Computed properties of Mo3Si5C8 (P3m1)

The starting structure is that of SiC (P6_3mc), with 3/8 of the Si replaced by Mo in one ordered arrangement.

VASP relaxed the cell in r2SCAN, with PBE PAW potentials (C, Si, Mo_sv), a 520 eV cutoff, Gaussian smearing of 0.1 eV. A copy was also relaxed with LDA (GPAW).

Computing times, on virtual CPUs of a shared server
Method | k-points | One run
r2SCAN (VASP) | 11×11×2 | not given
r2SCAN (GPAW) | 11×11×2 | 2.4 min on 8 CPUs
LDA (GPAW) | 11×11×2 | 2.2 min on 4 CPUs
rSCAN (VASP) | 11×11×2 | not given
One run is the wall time to compute the 16-atom cell from scratch, at fixed geometry with those k-points, plus any analysis of its bands, orbitals and charges, which differs between methods.

The density of states is a broadened average over interpolated bands, and can be 20% or more from the value at the Fermi level itself. The formation energy's elemental references include diamond-cubic C. The k-mesh alone can make changes of about 3% in the density of states, so its trend here is hardly resolved.

Property | r2SCAN | LDA
Formation energy (eV/atom) | 0.098 | 0.181
Volume per atom (Å³) | 11.32 | 10.99
Density of states within 0.4 eV of E_F (states/eV per atom) | 0.38 | 0.40

It has no band gap in r2SCAN, and the states at the Fermi level are mainly Mo d.

At 0 K, the machine-learned potential PET-MAD-S 1.6 finds no imaginary vibration in a supercell of 64 atoms. In r2SCAN it is unstable against its elements.

data_Mo3Si5C8
_symmetry_space_group_name_H-M 'P3m1'
_symmetry_Int_Tables_number 156
_cell_length_a 3.102
_cell_length_b 3.102
_cell_length_c 21.733
_cell_angle_alpha 90
_cell_angle_beta 90
_cell_angle_gamma 120
loop_
_atom_site_label
_atom_site_fract_x
_atom_site_fract_y
_atom_site_fract_z
C1 0.6667 0.3333 0.3907
C2 0.3333 0.6667 0.1337
C3 0 0 0.2489
C4 0 0 0.9922
C5 0.6667 0.3333 0.877
C6 0.3333 0.6667 0.6217
C7 0 0 0.7373
C8 0 0 0.5061
Si1 0.6667 0.3333 0.4781
Si2 0.3333 0.6667 0.2231
Si3 0.6667 0.3333 0.9669
Si4 0.3333 0.6667 0.7102
Si5 0 0 0.5942
Mo1 0 0 0.3468
Mo2 0 0 0.0903
Mo3 0 0 0.8349